Li2Ba3V4O13 (I4/mmm)

The starting structure is that of Li2Sr3Nb4O13 (I4/mmm), with Nb replaced by V, and Sr replaced by Ba.

Method
VASP relaxed the atoms and the lattice in PBE+U, with PBE PAW potentials (Li_sv, O, V_pv, Ba_sv_GW), a 520 eV cutoff, Gaussian smearing of 0.05 eV, U = 3.25 eV on V d and 6×6×6 k-points along the computed cell's own vectors. r2SCAN was run once at that geometry, with no U, from the same starting spins. The spins are collinear and spin–orbit coupling is left out, so no moment has an orbital part. An atom's moment is the part within a sphere round it, so the atoms' moments needn't add up to the cell's. In a test, such moments on V to Ni lay typically 0.2 to 0.4 μB from measured ordered moments. In a test, a search of spin orders like the one below ended with antiparallel spins for three in four known antiferromagnets, and with parallel ones for seven in eight ferromagnets.

Computing times, on virtual CPUs of a shared Intel Xeon server
Method | k-points | Work | Runs | Total CPU time
PBE+U (VASP) | 6×6×6 | 1 cell of 22 atoms, relaxed | 9 | 14 h
r2SCAN (VASP) | 6×6×6 | 1 cell of 22 atoms, fixed geometry | 1 | 1.7 h
A total includes any relaxation, mostly from another method's geometry, and further runs for band edges, spin states, other properties or references, whose cells and meshes can differ.

A machine-learned potential finds that the relaxed structure, once disturbed, distorts and gains about 29 meV per atom or more. In a metal, r2SCAN tends to overstate moments. The PBE+U formation energy is against the pure elements, each relaxed by the same method but with no U on V. It includes the fitted corrections of Wang et al. (2021) that the Materials Project uses: −0.687 eV for each O and −1.700 eV for each V. In a test on known compounds, such values lay typically 0.05 eV per atom from measured enthalpies, and over 0.18 in one case of ten. It doesn't show whether the crystal is stable against other compounds.

Structure
The crystal is tetragonal (I4/mmm). Its 22-atom cell in JSON:
{"lattice_angstrom": [[0.0, -3.9245, 0.0], [-3.9245, 0.0, 0.0], [1.9622, -1.9622, -16.745]], "species": ["Li", "Li", "O", "O", "O", "O", "O", "O", "O", "O", "O", "O", "O", "O", "O", "V", "V", "V", "V", "Ba", "Ba", "Ba"], "fractional": [[0.75, 0.75, 0.5], [0.25, 0.25, 0.5], [0.0, 0.0, 0.0], [0.1178, 0.8822, 0.7643], [0.5595, 0.9405, 0.8809], [0.2357, 0.7643, 0.5286], [0.6794, 0.8206, 0.6412], [0.9405, 0.5595, 0.1191], [0.8206, 0.6794, 0.3588], [0.7643, 0.2357, 0.4714], [0.8822, 0.1178, 0.2357], [0.1794, 0.3206, 0.6412], [0.3206, 0.1794, 0.3588], [0.4405, 0.0595, 0.1191], [0.0595, 0.4405, 0.8809], [0.0604, 0.9396, 0.8793], [0.1839, 0.8161, 0.6322], [0.8161, 0.1839, 0.3678], [0.9396, 0.0604, 0.1207], [0.3779, 0.6221, 0.2443], [0.5, 0.5, 0.0], [0.6221, 0.3779, 0.7557]]}

Spin moments in μB, in the same order of atoms:
PBE+U: 0.00 0.00 −0.09 −0.04 −0.07 −0.03 −0.05 −0.07 −0.05 −0.03 −0.04 −0.05 −0.05 −0.07 −0.07 0.91 0.41 0.41 0.91 0.00 −0.01 0.00
r2SCAN: 0.00 0.00 −0.07 −0.02 −0.04 −0.02 −0.02 −0.04 −0.02 −0.02 −0.02 −0.02 −0.02 −0.04 −0.04 0.80 0.29 0.29 0.80 0.00 0.00 0.00

Results
Property | Method and value
Net spin moment of the 22-atom cell | PBE+U gives 2.00 μB, r2SCAN gives 1.89 μB
Formation energy | PBE+U gives −2.672 eV/atom
Volume | PBE+U gives 11.72 Å³ per atom

In PBE+U the state given has parallel spins, and no gap or one of under 0.1 eV. Its spins started with sizes of 3 μB on V. The crystal was first relaxed from a start with parallel spins, and two other patterns of signs were then tried at that geometry. The first state is the one given. The nearest other had antiparallel spins that don't cancel, with a net moment of 1.50 μB for this cell, and lay 2 meV per atom of V above it. So small a difference leaves the true order open. The relaxation kept the symmetry of the atoms and their starting spins. Any distortions of under 0.02 Å were then averaged out.